Relaxed structures from a DFT study of interstitial Cl in BN (F-43m)

They can include metastable forms and reference structures, such as a clean host or a free molecule. Learned potentials proposed many of the starting structures, and made any amorphous part.

A periodic cell (B64ClN64, charge +1), relaxed in HSE06:
129
Lattice="-7.2194 0 7.2194 0 7.2194 7.2194 -7.2194 7.2194 0" pbc="T T T"
B -3.62 1.788 1.835
B -1.803 3.607 1.843
B -3.615 5.415 1.824
B -7.213 9.014 1.824
N -2.711 2.696 2.719
N -4.517 4.509 2.707
N -6.314 6.315 2.685
N -8.119 8.112 2.707
B -5.412 1.804 3.613
B -3.612 3.607 3.612
B -5.408 5.417 3.592
B -1.805 5.414 3.612
B -10.824 7.216 3.614
B -7.212 7.221 3.592
B -3.617 7.207 3.591
B -9.021 9.016 3.614
B -5.422 9.012 3.59
B -7.214 10.825 3.613
N -4.515 2.706 4.51
N -6.315 4.513 4.487
N -2.708 4.509 4.506
N -8.116 6.314 4.487
N -4.513 6.313 4.496
N -9.923 8.113 4.511
N -6.316 8.117 4.496
N -8.119 9.922 4.507
B -3.61 1.8 5.41
B -5.413 3.616 5.402
B -1.804 3.606 5.407
B -3.611 5.412 5.402
B -7.141 5.488 5.395
B -9.013 7.215 5.403
B -5.413 7.216 5.404
B -1.813 7.214 5.401
B -3.684 8.946 5.391
B -7.216 9.018 5.403
B -5.413 10.815 5.401
N -6.33 2.731 6.307
Cl -9.001 3.628 6.288
N -4.514 4.515 6.306
N -9.901 6.3 6.307
N -2.712 6.316 6.304
N -6.272 6.356 6.309
N -11.732 8.116 6.306
N -8.115 8.115 6.306
N -4.552 8.076 6.306
N -9.926 9.921 6.305
N -6.312 9.917 6.305
N -8.119 11.728 6.304
N -7.843 4.785 6.486
B -5.42 1.799 7.207
B -3.612 3.605 7.201
B -5.391 5.427 7.223
B -1.803 5.414 7.2
B -10.831 7.21 7.209
B -7.202 7.238 7.222
B -3.623 7.197 7.22
B -9.024 9.016 7.202
B -5.432 9.005 7.22
B -7.214 10.826 7.201
B -7.097 3.654 7.305
B -8.976 5.532 7.304
B -1.852 8.912 7.29
B -3.717 10.777 7.29
N -11.728 6.309 8.108
N -4.509 6.314 8.122
N -13.539 8.12 8.107
N -9.928 8.11 8.1
N -6.316 8.119 8.122
N -11.738 9.92 8.098
N -8.117 9.919 8.099
N -9.928 11.73 8.098
N -6.308 11.729 8.1
N -8.119 13.54 8.098
N -8.107 2.693 8.18
N -9.936 4.522 8.179
N -6.257 4.527 8.176
N -8.102 6.371 8.175
N -2.723 8.066 8.168
N -4.562 9.905 8.168
B -3.608 5.412 9.004
B -12.634 7.214 9.006
B -9.025 7.225 9.03
B -5.412 7.217 9.032
B -10.845 9.004 8.982
B -7.217 9.019 9.005
B -12.622 10.823 9.03
B -9.024 10.824 8.974
B -5.421 10.827 9.027
B -7.203 12.645 8.982
B -9.02 14.427 9.027
B -7.202 5.427 9.059
N -8.112 4.516 9.939
N -9.927 6.317 9.926
N -6.306 6.322 9.943
N -11.736 8.113 9.903
N -8.121 8.101 9.897
N -4.517 8.111 9.941
N -13.531 9.921 9.926
N -9.943 9.904 9.861
N -6.301 9.923 9.898
N -11.746 11.728 9.896
N -8.105 11.743 9.863
N -9.924 13.548 9.898
B -9.046 8.958 10.724
B -10.89 10.803 10.723
B -7.165 10.845 10.727
B -9.002 12.683 10.727
B -7.22 7.215 10.833
B -12.632 12.627 10.833
N -8.076 9.867 11.514
N -9.982 11.77 11.513
N -8.122 6.317 11.728
N -9.933 8.11 11.703
N -6.324 8.127 11.732
N -11.738 9.915 11.701
N -13.53 11.726 11.73
N -11.721 13.525 11.734
B -9.044 10.803 11.91
B -7.217 5.412 12.629
B -7.23 9.031 12.628
B -10.818 12.616 12.627
B -12.633 14.435 12.632
N -8.146 8.132 13.525
N -11.717 11.704 13.525
N -13.533 13.534 13.525
N -10.188 9.661 13.681
B -7.218 7.221 14.426
B -12.628 12.631 14.428

A periodic cell (B64ClN64, net moment 1 μB), relaxed in HSE06:
129
Lattice="-7.2194 0 7.2194 0 7.2194 7.2194 -7.2194 7.2194 0" pbc="T T T"
Cl -7.218 7.236 0.808
N -2.711 2.711 2.694
N -4.524 4.524 2.693
N -6.317 6.318 2.762
N -8.136 8.137 2.761
B -1.815 1.815 3.626
B -3.618 3.618 3.593
B -9.046 5.409 3.638
B -5.42 5.42 3.627
B -7.227 7.228 3.642
N -4.519 2.717 4.492
N -6.324 4.515 4.512
N -2.718 4.517 4.492
N -8.136 6.318 4.524
N -4.514 6.324 4.513
N -9.94 8.131 4.512
N -6.317 8.138 4.525
N -8.131 9.94 4.513
B -3.616 1.815 5.402
B -9.029 3.617 5.412
B -5.42 3.619 5.402
B -1.817 3.615 5.402
B -10.838 5.426 5.412
B -7.227 5.418 5.417
B -3.62 5.418 5.402
B -9.037 7.228 5.417
B -5.417 7.227 5.417
B -7.227 9.037 5.418
N -6.324 2.719 6.298
N -8.129 4.516 6.314
N -4.519 4.519 6.303
N -9.939 6.326 6.314
N -6.323 6.324 6.312
N -2.719 6.321 6.295
N -11.735 8.131 6.298
N -8.131 8.131 6.312
N -4.515 8.129 6.314
N -9.936 9.935 6.303
N -6.325 9.94 6.314
N -8.134 11.736 6.296
B -5.364 1.871 7.214
B -7.217 3.613 7.209
B -3.618 3.618 7.213
B -9.034 5.421 7.213
B -5.419 5.419 7.209
B -1.875 5.36 7.208
B -10.841 7.237 7.209
B -7.227 7.228 7.212
B -3.612 7.217 7.208
B -9.036 9.036 7.209
B -5.42 9.034 7.213
B -7.237 10.842 7.208
N -8.102 2.7 8.112
N -9.937 4.518 8.109
N -6.318 4.518 8.111
N -8.131 6.324 8.109
N -4.517 6.319 8.111
N -11.755 6.352 8.112
N -9.937 8.136 8.112
N -6.324 8.131 8.109
N -2.7 8.104 8.111
N -8.136 9.938 8.111
N -4.518 9.937 8.109
N -11.696 9.979 8.115
N -9.976 11.697 8.113
N -6.351 11.754 8.111
N -13.261 8.412 8.333
N -8.401 13.274 8.3
B -9.03 3.608 9.01
B -5.406 3.637 9.028
B -10.846 5.425 9.01
B -7.227 5.418 9.008
B -3.634 5.408 9.027
B -9.037 7.228 9.008
B -5.418 7.227 9.007
B -10.818 9.049 9.028
B -7.228 9.037 9.008
B -3.608 9.03 9.009
B -9.047 10.821 9.027
B -5.424 10.847 9.01
B -12.539 7.286 9.106
B -14.388 9.134 9.106
B -7.283 12.546 9.096
B -9.129 14.391 9.095
N -8.131 4.513 9.904
N -9.942 6.323 9.904
N -6.321 6.321 9.902
N -8.134 8.134 9.902
N -4.512 8.132 9.903
N -9.934 9.936 9.926
N -6.323 9.943 9.903
N -11.738 11.74 9.926
N -11.68 8.147 9.983
N -13.527 9.994 9.982
N -8.145 11.688 9.975
N -9.986 13.529 9.975
B -7.226 3.628 10.834
B -9.042 5.412 10.792
B -5.419 5.421 10.811
B -10.826 7.229 10.834
B -7.228 7.227 10.784
B -3.624 7.227 10.83
B -9.034 9.036 10.811
B -5.412 9.042 10.79
B -10.836 10.839 10.835
B -7.228 10.83 10.83
B -12.625 9.049 10.861
N -8.144 6.311 11.669
N -9.957 8.129 11.694
N -6.313 8.142 11.662
N -11.731 9.943 11.745
N -8.128 9.959 11.693
N -13.545 11.718 11.695
N -9.941 11.733 11.744
N -11.715 13.546 11.693
B -7.23 5.373 12.547
B -9.082 7.225 12.547
B -5.376 7.226 12.549
B -7.228 9.078 12.549
B -10.834 9.03 12.633
B -12.644 10.84 12.632
N -8.219 8.204 13.296
N -13.47 13.456 13.296
N -9.93 9.931 13.534
N -11.743 11.745 13.534
B -7.158 7.297 13.674
B -9.013 9.011 14.412
B -10.836 10.838 14.43
B -12.662 12.661 14.412

A periodic cell (B64ClN64, charge -1), relaxed in HSE06:
129
Lattice="-7.2194 0 7.2194 0 7.2194 7.2194 -7.2194 7.2194 0" pbc="T T T"
B -3.573 1.793 1.792
B -5.359 3.596 1.798
B -7.198 5.391 1.806
B -8.999 7.205 1.797
B -5.411 7.196 1.787
N -2.674 2.695 2.696
N -4.468 4.504 2.693
N -6.299 6.296 2.697
N -8.099 8.106 2.695
B -5.346 1.794 3.605
B -3.57 3.601 3.601
B -9.006 5.388 3.622
B -5.364 5.416 3.608
B -10.792 7.2 3.604
B -7.206 7.192 3.607
B -3.647 7.172 3.594
B -8.998 9.008 3.6
B -5.433 9.007 3.598
B -7.097 3.715 3.693
N -4.457 2.702 4.512
N -2.671 4.505 4.502
N -6.202 4.569 4.525
N -8.098 6.295 4.512
N -4.499 6.291 4.501
N -9.894 8.106 4.504
N -6.311 8.099 4.505
N -8.099 9.914 4.503
B -5.342 3.618 5.429
B -10.796 5.39 5.405
B -3.574 5.409 5.407
B -12.58 7.206 5.408
B -8.998 7.189 5.41
B -5.403 7.198 5.416
B -10.789 9.009 5.412
B -7.204 9.005 5.412
B -8.996 10.818 5.409
B -5.425 10.822 5.415
B -7.098 1.883 5.525
B -7.186 5.402 5.461
B -3.692 8.978 5.467
N -4.454 4.512 6.322
N -9.896 6.29 6.3
N -6.265 6.319 6.315
N -2.671 6.313 6.306
N -11.688 8.103 6.313
N -8.096 8.1 6.312
N -4.537 8.093 6.338
N -9.89 9.912 6.315
N -6.311 9.913 6.319
N -8.099 11.722 6.313
N -6.202 2.715 6.377
N -7.996 4.586 6.395
B -9.007 1.81 7.199
B -10.796 3.593 7.203
B -7.187 3.65 7.212
B -8.95 5.366 7.178
B -5.375 5.407 7.219
B -10.798 7.19 7.201
B -7.182 7.187 7.201
B -3.582 7.21 7.215
B -12.584 9.016 7.227
B -9.001 8.996 7.218
B -5.386 9.007 7.212
B -10.793 10.815 7.22
B -7.202 10.813 7.226
B -8.998 12.624 7.216
N -8.098 2.704 8.103
N -9.896 4.491 8.1
N -6.265 4.505 8.129
N -11.713 6.296 8.105
N -8.097 6.272 8.082
N -4.462 6.303 8.112
N -13.518 8.107 8.105
N -9.913 8.096 8.104
N -6.242 8.096 8.074
N -2.675 8.109 8.11
N -11.718 9.911 8.1
N -8.099 9.889 8.131
N -4.478 9.913 8.108
N -9.891 11.716 8.123
N -6.294 11.713 8.118
N -8.096 13.522 8.112
B -9.009 7.133 8.945
B -7.122 8.959 8.93
B -7.207 1.797 9.003
B -8.998 3.598 9.001
B -10.798 5.39 9.001
B -7.182 5.389 8.998
B -5.355 7.197 9.009
B -10.866 9.003 8.983
B -12.622 10.824 9.009
B -10.801 12.623 9.021
B -9.02 10.792 9.05
N -7.953 7.848 9.659
N -10.121 9.972 9.842
N -8.096 4.502 9.909
N -9.913 6.295 9.906
N -6.241 6.264 9.906
N -11.75 8.093 9.902
N -4.462 8.103 9.913
N -13.53 9.915 9.908
N -6.219 9.923 9.911
N -11.755 11.748 9.902
N -9.895 13.52 9.918
N -8.093 11.704 9.952
B -9.001 5.407 10.807
B -7.122 7.117 10.77
Cl -8.139 9.025 10.835
B -14.424 10.82 10.816
B -10.913 10.876 10.787
B -12.605 12.62 10.819
B -9.721 9.288 11.099
N -8.099 6.321 11.698
N -6.218 8.101 11.734
N -11.795 9.919 11.728
N -13.529 11.729 11.723
N -9.962 11.729 11.678
N -11.697 13.517 11.723
N -10.121 8.032 11.781
N -7.828 10.217 12.024
B -9.306 10.453 12.265
B -9.019 7.239 12.603
B -14.421 12.633 12.625
N -8.093 8.144 13.512
N -9.963 9.869 13.538
N -11.717 11.715 13.525
N -13.514 13.528 13.522
B -12.613 12.617 14.428
B -14.418 14.434 14.421

A periodic cell (B64ClN64, charge +3), relaxed in HSE06:
129
Lattice="-7.2194 0 7.2194 0 7.2194 7.2194 -7.2194 7.2194 0" pbc="T T T"
B -0.043 0.069 0.048
B -1.801 0.017 1.809
B -3.597 1.806 1.806
B -5.395 3.599 1.816
B -7.206 5.423 1.814
N -2.699 2.708 2.701
N -4.508 4.511 2.699
N -6.306 6.323 2.699
N -8.105 8.13 2.699
B -1.893 5.397 3.539
B -3.562 0.025 3.587
B -5.401 1.815 3.594
B -1.802 1.802 3.596
B -7.204 3.616 3.608
B -3.634 3.594 3.591
B -0.048 3.567 3.551
B -8.995 5.424 3.604
B -5.414 5.414 3.609
B -7.207 7.222 3.609
B -3.616 7.223 3.607
N -4.513 2.703 4.503
N -6.308 4.514 4.506
N -2.754 4.501 4.49
N -8.102 6.323 4.506
N -4.515 6.324 4.505
N -9.902 8.132 4.503
N -6.306 8.129 4.506
N -8.12 9.944 4.516
B -5.285 0.111 5.37
B -7.204 1.819 5.411
B -3.597 1.809 5.405
B -1.934 3.53 5.395
B -8.993 3.613 5.415
B -5.414 3.612 5.409
B -10.755 5.425 5.405
B -7.205 5.418 5.412
B -3.653 5.417 5.412
B -0.859 5.419 5.42
B -8.996 7.226 5.407
B -5.414 7.221 5.417
B -1.89 7.29 5.434
B -7.208 9.016 5.408
N -6.306 2.705 6.315
N -8.103 4.513 6.316
N -4.517 4.512 6.317
N -9.894 6.325 6.315
N -6.308 6.322 6.315
N -2.751 6.337 6.326
N -8.105 8.132 6.311
N -4.508 8.13 6.317
N -11.678 8.155 6.313
N -9.961 9.894 6.317
N -6.295 9.934 6.296
N -8.406 11.647 6.38
B -9.017 1.815 7.233
B -5.394 1.824 7.214
B -10.767 3.584 7.249
B -7.205 3.614 7.217
B -3.629 3.605 7.224
B -8.993 5.416 7.219
B -5.414 5.422 7.219
B -10.773 7.236 7.222
B -7.205 7.223 7.216
B -3.633 7.24 7.237
B -9.014 9.017 7.216
B -5.396 9.016 7.232
B -7.22 10.799 7.247
B -1.926 5.434 7.294
B -12.448 5.401 7.377
N -8.105 2.707 8.123
N -9.898 4.51 8.127
N -6.306 4.514 8.124
N -8.104 6.32 8.123
N -4.512 6.326 8.126
N -13.517 8.124 8.118
N -9.9 8.128 8.124
N -6.307 8.129 8.119
N -2.699 8.128 8.12
N -11.728 9.925 8.125
N -8.11 9.928 8.12
N -4.496 9.929 8.119
N -6.294 11.752 8.114
N -8.116 13.531 8.099
N -11.652 6.333 8.172
N -9.956 11.732 8.151
B -7.217 1.811 9.025
B -9.017 3.6 9.018
B -5.395 3.618 9.009
B -10.794 5.407 9.045
B -7.205 5.419 9.012
B -3.596 5.427 9.021
B -12.613 7.224 9.046
B -9.004 7.223 9.019
B -5.401 7.237 9.016
B -10.81 9.028 9.023
B -7.203 9.024 9.026
B -9.012 10.834 9.032
N -8.118 4.521 9.93
N -9.933 6.322 9.91
N -6.3 6.314 9.93
N -11.721 8.127 9.922
N -8.101 8.119 9.929
N -4.498 8.128 9.92
N -13.518 9.935 9.93
N -9.9 9.925 9.921
N -6.307 9.929 9.918
N -11.682 11.736 9.897
N -8.104 11.737 9.915
N -9.901 13.545 9.915
B -5.291 5.462 10.725
B -7.192 7.235 10.813
B -12.614 9.005 10.827
B -9.002 9.032 10.827
B -10.774 10.829 10.815
N -13.285 11.628 11.564
N -8.275 6.374 11.664
N -9.932 8.138 11.727
N -6.3 8.118 11.733
N -11.656 9.879 11.716
N -8.103 9.926 11.727
N -9.894 11.733 11.723
N -11.676 13.555 11.713
B -10.795 9.007 12.644
B -12.454 10.676 12.65
Cl -13.695 12.383 12.915
N -8.116 8.118 13.526
N -9.898 9.922 13.538
N -11.651 11.726 13.541
N -13.267 13.722 13.647

A periodic cell (B64ClN64, charge +3), relaxed in DD-RSH-CAM:
129
Lattice="-7.2194 0 7.2194 0 7.2194 7.2194 -7.2194 7.2194 0" pbc="T T T"
B -0.045 0.071 0.051
B -1.8 0.016 1.809
B -3.598 1.807 1.806
B -5.395 3.598 1.816
B -7.207 5.423 1.813
N -2.699 2.708 2.701
N -4.508 4.512 2.698
N -6.306 6.323 2.699
N -8.105 8.129 2.699
B -0.051 3.564 3.549
B -1.894 5.397 3.54
B -5.4 1.815 3.595
B -1.801 1.802 3.596
B -7.204 3.615 3.608
B -3.633 3.595 3.591
B -8.995 5.424 3.603
B -5.413 5.414 3.609
B -10.781 7.243 3.588
B -7.208 7.222 3.609
B -3.616 7.223 3.608
N -4.513 2.704 4.503
N -6.308 4.514 4.506
N -2.755 4.5 4.489
N -8.102 6.323 4.506
N -4.516 6.324 4.505
N -9.901 8.132 4.502
N -6.307 8.129 4.506
N -8.121 9.945 4.516
B -5.283 0.112 5.369
B -7.204 1.818 5.411
B -3.597 1.808 5.404
B -1.936 3.531 5.396
B -8.992 3.612 5.415
B -5.413 3.612 5.409
B -10.754 5.426 5.405
B -7.204 5.419 5.412
B -3.654 5.417 5.412
B -0.858 5.419 5.418
B -8.996 7.227 5.407
B -5.414 7.222 5.417
B -1.891 7.29 5.434
B -7.209 9.016 5.408
N -6.307 2.706 6.314
N -8.102 4.513 6.316
N -4.518 4.512 6.317
N -9.893 6.325 6.315
N -6.308 6.323 6.315
N -2.751 6.337 6.327
N -8.105 8.132 6.311
N -4.508 8.131 6.317
N -11.678 8.155 6.314
N -9.963 9.893 6.316
N -6.295 9.933 6.296
N -8.41 11.649 6.376
B -9.017 1.815 7.233
B -5.395 1.824 7.213
B -10.766 3.585 7.248
B -7.206 3.614 7.217
B -3.629 3.605 7.224
B -8.993 5.415 7.219
B -5.414 5.422 7.219
B -10.772 7.234 7.222
B -7.205 7.223 7.216
B -3.632 7.24 7.236
B -9.014 9.018 7.215
B -5.395 9.015 7.232
B -7.218 10.797 7.249
B -1.928 5.433 7.294
B -12.446 5.401 7.376
N -8.106 2.707 8.123
N -9.897 4.509 8.127
N -6.307 4.515 8.124
N -8.103 6.32 8.123
N -4.511 6.326 8.125
N -13.518 8.123 8.117
N -9.9 8.129 8.124
N -6.306 8.129 8.12
N -2.699 8.128 8.121
N -11.729 9.926 8.124
N -8.109 9.928 8.119
N -4.495 9.93 8.119
N -6.294 11.752 8.115
N -8.115 13.53 8.098
N -11.652 6.331 8.172
N -9.958 11.733 8.152
B -7.216 1.81 9.025
B -9.017 3.599 9.018
B -5.396 3.619 9.009
B -10.794 5.408 9.045
B -7.205 5.419 9.013
B -3.596 5.427 9.023
B -12.613 7.223 9.046
B -9.004 7.222 9.018
B -5.399 7.236 9.016
B -10.812 9.028 9.023
B -7.203 9.024 9.026
B -9.013 10.835 9.032
N -8.119 4.521 9.931
N -9.934 6.321 9.91
N -6.3 6.315 9.93
N -11.722 8.127 9.923
N -8.102 8.12 9.928
N -4.497 8.128 9.92
N -13.519 9.935 9.931
N -9.901 9.926 9.92
N -6.306 9.929 9.919
N -11.682 11.736 9.897
N -8.104 11.737 9.916
N -9.901 13.546 9.915
B -5.289 5.463 10.725
B -7.193 7.236 10.812
B -12.614 9.005 10.828
B -9.003 9.032 10.828
B -10.774 10.829 10.816
N -13.278 11.634 11.573
N -8.277 6.371 11.666
N -9.932 8.138 11.728
N -6.299 8.117 11.733
N -11.657 9.88 11.718
N -8.102 9.925 11.728
N -9.893 11.733 11.723
N -11.676 13.556 11.712
B -10.794 9.007 12.644
B -12.453 10.677 12.65
Cl -13.699 12.391 12.909
N -8.116 8.117 13.526
N -9.897 9.921 13.538
N -11.649 11.725 13.542
N -13.259 13.715 13.641

A periodic cell (B64ClN64, charge +2, net moment 1 μB), relaxed in DD-RSH-CAM:
129
Lattice="-7.2194 0 7.2194 0 7.2194 7.2194 -7.2194 7.2194 0" pbc="T T T"
B -1.804 1.812 0.012
B -0.023 0.07 0.067
B -1.805 0.011 1.812
B -3.606 1.805 1.807
B -5.404 3.605 1.806
B -1.804 3.6 1.799
B -7.21 5.424 1.81
N -2.708 2.704 2.702
N -4.513 4.51 2.698
N -6.307 6.324 2.702
N -8.114 8.125 2.703
B -0.027 3.547 3.545
B -1.899 5.394 3.545
B -5.405 1.805 3.605
B -1.806 1.798 3.6
B -7.204 3.612 3.61
B -3.635 3.594 3.593
B -9 5.419 3.607
B -5.414 5.414 3.608
B -10.793 7.232 3.6
B -7.211 7.221 3.609
B -3.613 7.221 3.61
N -4.514 2.701 4.507
N -6.308 4.513 4.509
N -2.754 4.496 4.491
N -8.105 6.32 4.508
N -4.516 6.321 4.508
N -9.908 8.127 4.507
N -6.308 8.127 4.505
N -8.128 9.929 4.508
B -7.21 1.811 5.422
B -1.905 3.547 5.395
B -8.998 3.608 5.418
B -5.414 3.609 5.412
B -10.765 5.416 5.416
B -7.207 5.416 5.415
B -3.646 5.416 5.414
B -0.765 5.418 5.409
B -9 7.224 5.412
B -5.414 7.223 5.417
B -12.515 7.348 5.439
B -1.895 7.282 5.437
B -10.806 9.037 5.41
B -7.212 9.021 5.406
N -6.307 2.706 6.32
N -8.105 4.511 6.317
N -4.516 4.512 6.317
N -9.893 6.324 6.321
N -6.308 6.32 6.316
N -2.751 6.336 6.331
N -8.103 8.129 6.313
N -4.512 8.13 6.319
N -11.659 8.177 6.329
N -9.942 9.909 6.314
N -6.301 9.941 6.29
N -8.339 11.674 6.362
B -10.784 3.596 7.236
B -7.21 3.61 7.221
B -3.614 3.611 7.22
B -8.999 5.413 7.223
B -5.414 5.418 7.222
B -10.77 7.236 7.233
B -7.204 7.221 7.219
B -3.634 7.237 7.237
B -9.004 9.025 7.215
B -5.403 9.025 7.226
B -12.61 9.051 7.228
B -7.208 10.833 7.215
B -1.9 5.436 7.28
B -12.502 5.438 7.357
N -8.113 2.705 8.123
N -9.905 4.51 8.127
N -6.308 4.509 8.123
N -8.103 6.317 8.125
N -4.513 6.322 8.127
N -9.89 8.131 8.128
N -6.306 8.125 8.122
N -2.707 8.126 8.124
N -13.518 8.15 8.148
N -11.714 9.929 8.121
N -8.1 9.936 8.112
N -4.502 9.93 8.119
N -9.94 11.735 8.138
N -6.301 11.759 8.106
N -8.124 13.539 8.115
N -11.655 6.334 8.177
B -10.802 5.41 9.039
B -7.212 5.409 9.019
B -9.002 7.218 9.023
B -5.405 7.226 9.026
B -14.435 9.026 9.027
B -10.803 9.027 9.025
B -7.201 9.026 9.024
B -12.611 10.824 9.002
B -9.003 10.835 9.025
B -10.806 12.641 9.014
B -12.61 7.23 9.051
N -8.127 4.51 9.925
N -9.938 6.317 9.908
N -6.304 6.294 9.939
N -11.713 8.124 9.926
N -8.1 8.116 9.932
N -4.504 8.12 9.928
N -13.519 9.903 9.901
N -9.891 9.922 9.918
N -6.306 9.926 9.923
N -11.663 11.721 9.875
N -8.103 11.736 9.919
N -9.908 13.541 9.921
B -12.521 12.613 10.708
B -7.207 7.217 10.831
B -12.611 9.001 10.822
B -9.002 9.027 10.832
B -10.772 10.818 10.816
N -13.318 11.489 11.477
N -8.318 6.366 11.67
N -9.935 8.139 11.732
N -11.659 9.875 11.716
N -8.103 9.923 11.732
N -9.894 11.728 11.725
N -11.678 13.541 11.729
N -6.304 8.108 11.754
B -10.803 9.012 12.641
B -12.508 10.699 12.613
Cl -13.587 12.595 12.699
N -8.124 8.12 13.536
N -9.904 9.921 13.538
N -11.657 11.724 13.546
N -13.305 13.801 13.786

A periodic cell (B64ClN64, charge +1), relaxed in DD-RSH-CAM:
129
Lattice="-7.2194 0 7.2194 0 7.2194 7.2194 -7.2194 7.2194 0" pbc="T T T"
B -3.62 1.788 1.835
B -1.803 3.607 1.844
B -3.614 5.414 1.825
B -7.213 9.015 1.824
N -2.711 2.696 2.72
N -4.518 4.509 2.707
N -6.314 6.315 2.685
N -8.119 8.112 2.707
B -5.412 1.804 3.613
B -3.612 3.607 3.612
B -5.408 5.417 3.593
B -1.805 5.414 3.612
B -10.824 7.216 3.613
B -7.212 7.221 3.593
B -3.617 7.207 3.591
B -9.021 9.016 3.614
B -5.422 9.012 3.591
B -7.214 10.825 3.614
N -4.516 2.706 4.51
N -6.315 4.514 4.487
N -2.708 4.509 4.506
N -8.115 6.314 4.487
N -4.514 6.314 4.496
N -9.923 8.113 4.511
N -6.316 8.116 4.496
N -8.119 9.922 4.507
B -3.61 1.8 5.41
B -5.413 3.616 5.402
B -1.804 3.606 5.407
B -3.611 5.413 5.402
B -7.143 5.486 5.398
B -9.013 7.215 5.403
B -5.414 7.216 5.407
B -1.813 7.214 5.401
B -3.681 8.949 5.395
B -7.216 9.018 5.403
B -5.413 10.815 5.401
N -6.329 2.73 6.307
Cl -9.001 3.628 6.287
N -4.514 4.514 6.306
N -9.901 6.3 6.307
N -2.712 6.316 6.304
N -6.273 6.355 6.308
N -11.733 8.115 6.306
N -8.115 8.116 6.306
N -4.551 8.078 6.305
N -9.926 9.92 6.304
N -6.312 9.917 6.305
N -8.119 11.728 6.304
N -7.849 4.779 6.484
B -5.419 1.799 7.208
B -3.612 3.604 7.201
B -5.391 5.427 7.223
B -1.803 5.414 7.2
B -10.831 7.21 7.21
B -7.202 7.238 7.222
B -3.623 7.197 7.22
B -9.024 9.016 7.202
B -5.432 9.005 7.22
B -7.214 10.826 7.201
B -7.097 3.654 7.305
B -8.976 5.532 7.303
B -1.852 8.912 7.29
B -3.718 10.777 7.29
N -11.728 6.309 8.109
N -4.508 6.314 8.121
N -13.539 8.12 8.107
N -9.928 8.11 8.1
N -6.316 8.119 8.122
N -11.738 9.92 8.099
N -8.117 9.92 8.098
N -9.928 11.73 8.098
N -6.308 11.729 8.1
N -8.119 13.54 8.099
N -8.108 2.694 8.181
N -9.936 4.521 8.179
N -6.258 4.525 8.175
N -8.103 6.37 8.174
N -2.722 8.067 8.167
N -4.562 9.907 8.168
B -3.608 5.412 9.004
B -12.634 7.214 9.007
B -9.024 7.225 9.03
B -5.412 7.217 9.031
B -10.845 9.004 8.982
B -7.217 9.019 9.005
B -12.622 10.823 9.03
B -9.024 10.824 8.973
B -5.421 10.826 9.027
B -7.204 12.645 8.982
B -9.021 14.428 9.027
B -7.203 5.426 9.059
N -8.112 4.516 9.939
N -9.928 6.318 9.926
N -6.307 6.321 9.942
N -11.735 8.113 9.903
N -8.122 8.101 9.897
N -4.517 8.111 9.94
N -13.531 9.921 9.926
N -9.943 9.904 9.861
N -6.301 9.924 9.898
N -11.746 11.727 9.896
N -8.105 11.743 9.864
N -9.923 13.548 9.898
B -9.045 8.958 10.723
B -10.89 10.803 10.722
B -7.164 10.845 10.726
B -9.002 12.684 10.726
B -7.221 7.215 10.832
B -12.632 12.627 10.833
N -8.078 9.869 11.513
N -9.98 11.768 11.512
N -8.122 6.317 11.728
N -9.934 8.111 11.703
N -6.324 8.127 11.732
N -11.737 9.915 11.702
N -13.53 11.726 11.73
N -11.721 13.525 11.733
B -9.043 10.804 11.91
B -7.217 5.412 12.629
B -7.23 9.03 12.628
B -10.818 12.616 12.627
B -12.633 14.435 12.632
N -8.146 8.131 13.525
N -11.718 11.704 13.525
N -13.533 13.534 13.525
N -10.182 9.666 13.68
B -7.217 7.221 14.427
B -12.628 12.631 14.429
